Cubic TaPt3 from first principles

TaPt3 was modelled from VPt3 (Pm-3m) by replacing V by Ta.

Method
The geometry is from PBEsol (VASP, 500 eV cutoff) under symmetry constraints. Values from the machine-learned potential MACE-MPA-0 and r2SCAN (our DFT code) follow a separate relaxation.

Computing times, on virtual CPUs of a shared Intel Xeon (Granite Rapids) server
Method | k-points | One run
PBEsol (VASP) | 10×10×10 | not given
r2SCAN (our DFT code) | 10×10×10 | 17 s on 1 CPU
MACE-MPA-0 | n/a | under 1 s on 1 CPU
One run is the wall time to compute the 4-atom cell from scratch, at fixed geometry with those k-points, plus any analysis of its bands, orbitals and charges, which differs between methods.

The Fermi velocity is from interpolated bands, which at times puts it 10 to 20% too low. The density of states is a broadened average over interpolated bands, and can be 20% or more from the value at the Fermi level itself.

Properties
Property | Method and value
Formation energy (eV/atom) | PBEsol gives −0.554, MACE-MPA-0 gives −0.541, r2SCAN gives −0.568
Volume per atom (Å³) | PBEsol gives 15.42, MACE-MPA-0 gives 15.86, r2SCAN gives 15.65
Bulk modulus (GPa) | PBEsol gives 292, MACE-MPA-0 gives 243, r2SCAN gives 282
Density of states at E_F (states/eV per atom) | PBEsol gives 1.26, r2SCAN gives 1.22
Shear modulus (GPa) | PBEsol gives 82, MACE-MPA-0 gives 68, r2SCAN gives 74
Debye temperature from elasticity (K) | PBEsol gives 268, MACE-MPA-0 gives 246, r2SCAN gives 256
Highest phonon at Γ (cm⁻¹) | PBEsol gives 162, MACE-MPA-0 gives 157, r2SCAN gives 159
Mean Fermi velocity (10⁵ m/s) | PBEsol gives 2.6, r2SCAN gives 2.6

It has no band gap in PBEsol, and the states at the Fermi level are mainly Ta d and Pt d.

Stability
At 0 K, PBEsol finds no imaginary vibration at the zone centre.

Structure
The crystal is cubic (Pm-3m). Its primitive cell in extended XYZ format, in Å:
4
Lattice="3.9509 0 0 0 3.9509 0 0 0 3.9509" pbc="T T T"
Ta 0 0 0
Pt 1.975 1.975 0
Pt 1.975 0 1.975
Pt 0 1.975 1.975